Relaxed structures: In2Ga5Sb7

In In2Ga5Sb7, one In atom in 4 was replaced by Mg, Al or Si. All runs used one cell of 28 atoms, in which the atoms and the lattice relaxed.

In2Ga5Sb7 (P1), relaxed in PBEsol:
28
Lattice="6.9807 -3.1286 -0.0147 5.563 3.1263 9.7264 -1.3978 -6.2149 9.7183" pbc="T T T"
Sb 3.398 -1.656 3.514
Ga 1.423 -0.005 4.117
Sb 6.272 -4.515 4.848
Ga 4.162 -3.119 5.6
Sb 2.17 -4.767 6.192
Sb 9.14 -1.66 6.188
In 0.03 -3.112 6.948
In 7.001 -0.006 6.945
Sb 4.79 -1.586 7.68
Ga 2.783 -6.23 8.33
Ga 9.754 -3.124 8.326
Sb 7.682 -4.6 9.113
Sb 7.672 1.635 9.124
Ga -1.392 -6.214 9.719
Ga 5.579 -3.108 9.715
Sb 3.456 -4.59 10.31
Sb 10.427 -1.484 10.307
Ga 1.404 -3.107 11.106
Ga 8.375 0 11.102
Sb 6.348 -7.819 11.744
Sb 6.338 -1.584 11.755
In 4.158 -6.224 12.487
In 11.129 -3.118 12.483
Sb 8.971 -4.764 13.229
Ga 6.996 -3.113 13.832
Sb 4.864 -4.495 14.577
Ga 9.735 -6.227 15.315
Sb 10.363 -4.695 17.395

Mg substituting for In in In2Ga5Sb7 (P1), 1 in 4, relaxed in PBEsol:
28
Lattice="6.9624 -3.1123 0.0077 5.5701 3.0889 9.6603 -1.3956 -6.2556 9.6869" pbc="T T T"
Sb 3.413 -1.677 3.519
Ga 1.444 -0.014 4.111
Sb 6.269 -4.516 4.849
Ga 4.135 -3.137 5.616
Sb 2.166 -4.799 6.184
Sb 9.129 -1.66 6.189
In 0.015 -3.145 6.918
Mg 6.999 -0.041 6.897
Sb 4.836 -1.601 7.643
Ga 2.75 -6.265 8.327
Ga 2.787 -0.061 8.256
Sb 7.668 1.595 9.037
Sb 7.67 -4.613 9.096
Ga -1.383 -6.257 9.683
Ga 5.535 -3.137 9.659
Sb 10.424 -1.515 10.248
Sb 3.458 -4.637 10.302
Ga 8.374 0.001 11.014
Ga 1.388 -3.149 11.053
Sb 6.333 -7.853 11.738
Sb 6.36 -1.604 11.676
In 11.108 -3.149 12.421
In 4.148 -6.244 12.49
Sb 8.959 -4.788 13.19
Ga 6.953 -3.144 13.741
Sb 4.905 -4.545 14.568
Ga 9.719 -6.306 15.233
Sb 10.352 -4.761 17.32

Al substituting for In in In2Ga5Sb7 (P1), 1 in 4, relaxed in PBEsol:
28
Lattice="6.9408 -3.107 -0.0064 5.542 3.1033 9.6979 -1.3899 -6.198 9.6976" pbc="T T T"
Sb 3.375 -1.627 3.497
Ga 1.408 0.025 4.118
Sb 6.242 -4.492 4.838
Ga 4.153 -3.074 5.583
Sb 2.181 -4.74 6.192
Sb 8.998 -1.582 6.211
In 0.033 -3.099 6.929
Al 6.953 -0.001 6.937
Sb 4.838 -1.507 7.626
Ga 2.75 -6.227 8.317
Ga 9.706 -3.079 8.292
Sb 7.613 1.545 9.024
Sb 7.663 -4.575 9.091
Ga 5.555 -3.076 9.66
Ga 5.552 3.082 9.676
Sb 3.453 -4.578 10.28
Sb 10.374 -1.481 10.296
Ga 1.404 -3.099 11.074
Ga 8.31 -0.009 11.072
Sb 6.328 -7.804 11.701
Sb 6.307 -1.622 11.748
In 4.158 -6.198 12.465
In 11.07 -3.117 12.459
Sb 8.937 -4.771 13.217
Ga 6.953 -3.136 13.839
Sb 4.861 -4.565 14.64
Ga 9.675 -6.234 15.302
Sb 10.322 -4.69 17.355

Si substituting for In in In2Ga5Sb7 (P1), 1 in 4, relaxed in PBEsol:
28
Lattice="6.9222 -3.068 0.0213 5.571 3.0755 9.7091 -1.4197 -6.2818 9.7663" pbc="T T T"
Sb 3.362 -1.605 3.504
Ga 8.286 -3.046 4.141
Sb 6.22 -4.498 4.888
Ga 4.137 -3.055 5.59
Sb 2.19 -4.75 6.247
Sb 8.957 -1.543 6.266
In 0.016 -3.139 6.964
Si 6.929 0 6.968
Sb 4.87 -1.502 7.662
Ga 2.713 -6.263 8.361
Ga 9.675 -3.04 8.37
Sb 7.639 1.502 9.008
Sb 7.676 -4.606 9.157
Ga 5.558 -3.107 9.715
Ga 5.554 3.041 9.658
Sb 3.46 -4.64 10.338
Sb 10.383 -1.482 10.375
Ga 1.397 -3.178 11.123
Ga 8.276 -0.053 11.113
Sb 6.315 -7.875 11.764
Sb 6.314 -1.698 11.829
In 4.128 -6.283 12.527
In 11.05 -3.149 12.528
Sb 8.949 -4.844 13.301
Ga 6.965 -3.208 13.939
Sb 4.865 -4.687 14.756
Ga 9.632 -6.281 15.423
Sb 10.331 -4.742 17.447
